Relaxed structures: Ag2Cu2Al

The amount of Si in Ag2Cu2Al was varied, by putting it in place of one Al atom in cells of 35 and 20 atoms. In each cell the atoms and the lattice relaxed.

Ag2Cu2Al (R3m), relaxed in revTPSS (VASP):
{"group": "R3m", "cell": {"a": 2.78, "c": 32.223}, "sites": [["Ag", "3a", 0, 0, 0.0028], ["Ag", "3a", 0, 0, 0.5946], ["Al", "3a", 0, 0, 0.4066], ["Cu", "3a", 0, 0, 0.1944], ["Cu", "3a", 0, 0, 0.8015]]}

Si substituting for Al in Ag2Cu2Al (R3m), 14.3% Si, relaxed in PBEsol (Quantum ESPRESSO):
{"group": "R3", "cell": {"a": 7.355, "c": 32.06}, "sites": [["Ag", "3a", 0, 0, 0.146], ["Ag", "3a", 0, 0, 0.7368], ["Ag", "9b", 0.0476, 0.8094, 0.4045], ["Ag", "9b", 0.0485, 0.8102, 0.8128], ["Ag", "9b", 0.1422, 0.4288, 0.7372], ["Ag", "9b", 0.1434, 0.4292, 0.1465], ["Al", "9b", 0.0505, 0.8094, 0.2161], ["Al", "9b", 0.1424, 0.4272, 0.5494], ["Cu", "3a", 0, 0, 0.3373], ["Cu", "3a", 0, 0, 0.9441], ["Cu", "9b", 0.0449, 0.806, 0.0036], ["Cu", "9b", 0.0485, 0.8122, 0.6105], ["Cu", "9b", 0.1415, 0.4251, 0.3368], ["Cu", "9b", 0.147, 0.4291, 0.9439], ["Si", "3a", 0, 0, 0.552]]}

Si substituting for Al in Ag2Cu2Al (R3m), 25% Si, relaxed in PBEsol (Quantum ESPRESSO):
{"group": "R3m", "cell": {"a": 5.546, "c": 32.15}, "sites": [["Ag", "3a", 0, 0, 0.4966], ["Ag", "3a", 0, 0, 0.9054], ["Ag", "9b", 0.0003, 0.5001, 0.9053], ["Ag", "9b", 0.1668, 0.3337, 0.83], ["Al", "9b", 0.0002, 0.5001, 0.0938], ["Cu", "3a", 0, 0, 0.3061], ["Cu", "3a", 0, 0, 0.699], ["Cu", "9b", 0, 0.5, 0.6991], ["Cu", "9b", 0.0005, 0.5003, 0.3058], ["Si", "3a", 0, 0, 0.0907]]}

Si substituting for Al in Ag2Cu2Al (R3m), 25% Si, relaxed in revTPSS (VASP):
{"group": "R3m", "cell": {"a": 5.537, "c": 32.298}, "sites": [["Ag", "3a", 0, 0, 0.0949], ["Ag", "3a", 0, 0, 0.5029], ["Ag", "9b", 0.0004, 0.5002, 0.503], ["Ag", "9b", 0.1668, 0.3337, 0.4281], ["Al", "9b", 0.1668, 0.3335, 0.2394], ["Cu", "3a", 0, 0, 0.3012], ["Cu", "3a", 0, 0, 0.6941], ["Cu", "9b", 0.0001, 0.5001, 0.6944], ["Cu", "9b", 0.1672, 0.3343, 0.6344], ["Si", "3a", 0, 0, 0.9087]]}
